Relaxed structures: B3Si

One point defect at a time was put into B3Si: Si vacancy (site 2 of 2); B interstitial. The perfect cell has 32 atoms. Its lattice was held, and the atoms relaxed.

A neutral Si vacancy (site 2 of 2) in B3Si (Imma), 32-atom cell, relaxed in r2SCAN (VASP):
31
Lattice="0 0 6.2057 4.1818 6.2752 3.1029 -4.1818 6.2752 3.1029" pbc="T T T"
B 0 0.858 1.645
Si -2.019 3.113 2.798
Si 2.019 3.113 2.798
B -0.924 1.445 3.035
B 0.924 1.445 3.035
B -0.935 4.815 3.087
B 0.935 4.815 3.087
B -1.443 6.231 4.05
B 1.443 6.231 4.05
B 0 0.965 4.44
B 0 5.318 4.49
B 0 7.144 4.567
B -2.697 6.246 5.211
B 2.697 6.246 5.211
Si 0 1.947 6.159
Si 0 4.327 6.201
B -3.198 4.806 6.208
B 3.198 4.806 6.208
Si 0 8.382 6.237
B -2.695 6.311 7.159
B 2.695 6.311 7.159
B 0 5.39 7.898
B 0 7.218 7.895
B 0 11.717 8.082
B -1.45 6.28 8.356
B 1.45 6.28 8.356
B -0.914 7.667 9.335
B 0.914 7.667 9.335
Si -1.936 9.362 9.789
Si 1.936 9.362 9.789
B 0 11.822 10.49

A neutral Si vacancy (site 2 of 2) in B3Si (Imma), 32-atom cell, relaxed in PBEsol (VASP):
31
Lattice="0 0 6.2032 4.1594 6.27 3.1016 -4.1594 6.27 3.1016" pbc="T T T"
B 0 0.85 1.651
Si -2.004 3.116 2.807
Si 2.004 3.116 2.807
B -0.922 1.439 3.036
B 0.922 1.439 3.036
B -0.929 4.819 3.085
B 0.929 4.819 3.085
B -1.44 6.231 4.043
B 1.44 6.231 4.043
B 0 0.952 4.435
B 0 5.323 4.485
B 0 7.142 4.559
B -2.681 6.239 5.215
B 2.681 6.239 5.215
Si 0 1.936 6.157
Si 0 4.328 6.199
B -3.184 4.804 6.202
B 3.184 4.804 6.202
Si 0 8.376 6.231
B -2.679 6.3 7.148
B 2.679 6.3 7.148
B 0 5.392 7.896
B 0 7.213 7.893
B 0 11.691 8.054
B -1.447 6.277 8.356
B 1.447 6.277 8.356
B -0.913 7.664 9.329
B 0.913 7.664 9.329
Si -1.934 9.357 9.787
Si 1.934 9.357 9.787
B 0 11.795 10.504

A neutral B interstitial in B3Si (Imma), 32-atom cell, relaxed in r2SCAN (VASP):
33
Lattice="0 0 6.2057 4.1818 6.2752 3.1029 -4.1818 6.2752 3.1029" pbc="T T T"
B 0.024 0.835 1.693
Si 1.905 3.135 2.678
Si -1.967 3.109 2.753
B -0.916 1.406 3.067
B -0.944 4.827 3.071
B 0.911 4.871 3.065
B -1.536 6.183 4.062
B 1.403 6.292 4.098
B 0.025 0.904 4.451
B -0.029 5.319 4.484
B -0.155 7.116 4.529
B -2.749 6.187 5.247
B 2.698 6.253 5.265
Si -0.138 1.807 6.179
Si 0.065 4.266 6.174
B -3.231 7.648 6.171
Si -0.102 8.208 6.189
Si -0.026 10.607 6.208
B -2.748 6.23 7.131
B 2.7 6.298 7.108
B -0.033 5.379 7.864
B -0.176 7.172 7.858
B -0.048 11.596 7.904
B -1.539 6.217 8.315
B 1.398 6.351 8.271
B 2.169 7.597 9.26
B -1.107 7.657 9.298
B 0.609 7.728 9.299
B -0.956 11.111 9.319
B 0.844 11.092 9.314
Si -1.99 9.456 9.672
Si 2.011 9.52 9.729
B -0.046 11.673 10.721

A neutral B interstitial in B3Si (Imma), 32-atom cell, relaxed in PBEsol (VASP):
33
Lattice="0 0 6.2032 4.1594 6.27 3.1016 -4.1594 6.27 3.1016" pbc="T T T"
B 0.027 0.835 1.697
Si 1.895 3.133 2.681
Si -1.961 3.102 2.754
B -0.908 1.408 3.068
B -0.942 4.82 3.071
B 0.907 4.869 3.065
B -1.535 6.174 4.052
B 1.394 6.294 4.089
B 0.028 0.899 4.451
B -0.03 5.32 4.479
B -0.158 7.111 4.52
B -2.729 6.178 5.252
B 2.677 6.257 5.264
Si -0.098 1.813 6.18
Si 0.056 4.274 6.172
B 3.199 4.84 6.212
B -3.205 7.637 6.172
Si -0.092 8.195 6.186
Si -0.035 10.603 6.203
B -2.729 6.217 7.121
B 2.678 6.3 7.107
B -0.036 5.374 7.865
B -0.18 7.162 7.86
B -0.053 11.592 7.902
B -1.539 6.203 8.321
B 1.386 6.345 8.273
B -1.109 7.646 9.293
B 2.184 7.576 9.252
B 0.612 7.726 9.294
B 0.833 11.08 9.308
Si -1.98 9.448 9.665
Si 1.996 9.504 9.719
B -0.05 11.663 10.712
